Cd2HgZnSe2S2 (Pmm2)

Cd2HgZnSe2S2 was derived from Cd2HgZnSe4 (Pmm2; itself made from CdHgSe2 by substitution) by replacing 50% of the Se by S in an ordered pattern.

How was it computed?
Our DFT code relaxed the cell in HSE06, with our DFT code's soft PAW datasets, plane waves to 420 eV, Gaussian smearing of 0.02 eV, and energies, forces and stresses corrected to twice the k-points along each axis by r2SCAN's change. A copy was also relaxed with r2SCAN (our DFT code) and the machine-learned potential MACE-MPA-0.

Computing times, on virtual CPUs of a shared AMD EPYC server
Method | k-points | One run
HSE06 (our DFT code) | 5×3×4 | 73 s on 2 CPUs
r2SCAN (our DFT code) | 6×3×4 | 62 s on 1 CPU
GLLB-SC (GPAW) | 6×3×4 | not given
OFR2 (VASP) | 6×3×4 | not given
DD-r2SCANH (VASP) | 3×2×2 | not given
MACE-MPA-0 | n/a | under 1 s on 1 CPU
One run is the wall time to compute the 8-atom cell from scratch, at fixed geometry with those k-points, plus any analysis of its bands, orbitals and charges, which differs between methods. One run of DD-r2SCANH (VASP) leaves out the run for its permittivity. Semilocal runs correct the energies, forces and stresses of HSE06 (our DFT code) for a coarse k-mesh, and a single run's time leaves them out.

Spin-orbit coupling is left out of the properties listed below, though the crystal holds Hg. The formation energy's elemental references include the S8 molecule.

Where are the atoms?
The crystal is orthorhombic, Pmm2 (No. 25), with a = 4.152 Å, b = 8.380 Å, c = 5.924 Å. Its sites are Zn 1a (0, 0, 0.988); S 1c (1/2, 0, 0.779), 1d (1/2, 1/2, 0.738); Se 2g (0, 0.235, 0.238); Cd 2h (1/2, 0.241, 0.513); Hg 1b (0, 1/2, 0.993).

What is known of its stability?
At 0 K, HSE06 finds no imaginary vibration at the zone centre. Its HSE06 energy of mixing from Cd2HgZnSe4 and Cd2HgZnS4 in the Pmm2 structure is +8 meV/atom.

What does the calculation predict?
Property | HSE06 | r2SCAN | MACE-MPA-0
Band gap (eV) | 1.37 | 0.84 | n/a
Formation energy (eV/atom) | −0.671 | −0.667 | −0.537
Volume per atom (Å³) | 25.76 | 25.59 | 26.66
Bulk modulus (GPa) | n/a | n/a | 47

In HSE06 the gap is direct. OptB88-vdW in the program VASP disagrees on the band gap, giving 0.30 eV. All-electron PBEsol in the program FLEUR disagrees on the band gap, giving 0.31 eV.